Mg5SnO6 (C2/m)

This crystal was modelled from Mg5ZnO6 (C2/m; itself made from MgO by substitution) by replacing Zn by Sn.

The geometry is from PBE (VASP, 520 eV cutoff) under symmetry constraints. Values from the machine-learned potential SevenNet-0 follow a separate relaxation.

Computing times, on virtual CPUs of a shared server
Method | k-points | One run
PBE (VASP) | 11×7×11 | 2.6 min on 8 CPUs
SevenNet-0 | n/a | under 1 s on 1 CPU
One run is the wall time to compute the 12-atom cell from scratch, at fixed geometry with those k-points, plus any analysis of its bands, orbitals and charges, which differs between methods.

A machine-learned potential finds that this structure, once disturbed, distorts and gains at least 15 meV per atom. In PBE, the valence edge lies off the points of symmetry and was only roughly located, which at times puts the hole mass 10% or more off.

The crystal is monoclinic (C2/m). Its primitive cell in fractional coordinates:
a, b, c = 3.086, 5.459, 8.364 Å; α, β, γ = 109.12°, 100.63°, 90°
O 0.102 0.7922 0.204
O 0.7483 0.7382 0.4965
O 0.412 0.7678 0.824
O 0.588 0.2322 0.176
O 0.2517 0.2618 0.5035
O 0.898 0.2078 0.796
Mg 0 0 0
Mg 0.6728 0.0133 0.3455
Mg 0.3272 0.9867 0.6545
Mg 0.1711 0.5027 0.3422
Mg 0.8289 0.4973 0.6578
Sn 0.5 0.5 0

Mg has 6 O at 2.06 to 2.32 Å; Sn has 6 O at 2.37 to 2.44 Å.

Band gap (eV): PBE gives 0.96
Formation energy (eV/atom): PBE gives −2.281, SevenNet-0 gives −2.283
Volume per atom (Å³): PBE gives 10.88, SevenNet-0 gives 10.87
Bulk modulus (GPa): SevenNet-0 gives 135
Harmonic-mean electron mass (m_e): PBE gives 0.874
Harmonic-mean hole mass (m_e): PBE gives 1.47

In PBE the gap is indirect; the valence edge is mainly O p and Sn s; the conduction edge is mainly O p and Sn p.

At 0 K, SevenNet-0 finds it unstable, with imaginary vibration at the zone centre (down to 33i cm⁻¹).